Ca6SnBiN2 (Fm-3m)

This crystal was derived from Ca3GeN (Pm-3m) by replacing 50% of the Ge by Si in an ordered pattern, then replacing Ge by Bi, then replacing Si by Sn.

Method
r2SCAN: meta-GGA DFT, gave the structure
PBEsol: plane-wave DFT, relaxed for itself
PET-OMat-S: machine-learned potential, relaxed for itself

Computing times, on virtual CPUs of a shared Intel Xeon (Granite Rapids) server
Method | k-points | One run
r2SCAN | 6×6×6 | 31 s on 1 CPU
PBEsol | 6×6×6 | 13 s on 1 CPU
PET-OMat-S | n/a | under 1 s on 1 CPU
One run is the wall time to compute the 10-atom cell from scratch, at fixed geometry with those k-points, plus any analysis of its bands, orbitals and charges, which differs between methods.

The density of states is a broadened average over interpolated bands, and can be 20% or more from the value at the Fermi level itself.

Properties
Property | r2SCAN | PBEsol | PET-OMat-S
Formation energy (eV/atom) | −1.077 | −0.996 | −0.940
Volume per atom (Å³) | 23.28 | 22.67 | 23.64
Bulk modulus (GPa) | n/a | 59 | 55
Density of states at E_F (states/eV per atom) | 0.44 | 0.46 | n/a
Shear modulus (GPa) | n/a | 44 | 42
Debye temperature from elasticity (K) | n/a | 371 | 364
Highest phonon at Γ (cm⁻¹) | 397 | 393 | 373

It has no band gap in r2SCAN.

Stability
At 0 K, r2SCAN finds no imaginary vibration at the zone centre.

Structure
The crystal is cubic (Fm-3m). Its primitive cell in extended XYZ format, in Å:
10
Lattice="0 4.8827 4.8827 4.8827 0 4.8827 4.8827 4.8827 0" pbc="T T T"
N 2.441 2.441 2.441
N 7.324 7.324 7.324
Ca 2.441 0 2.441
Ca 2.441 4.883 2.441
Ca 0 2.441 2.441
Ca 4.883 2.441 2.441
Ca 2.441 2.441 0
Ca 2.441 2.441 4.883
Sn 0 0 0
Bi 4.883 4.883 4.883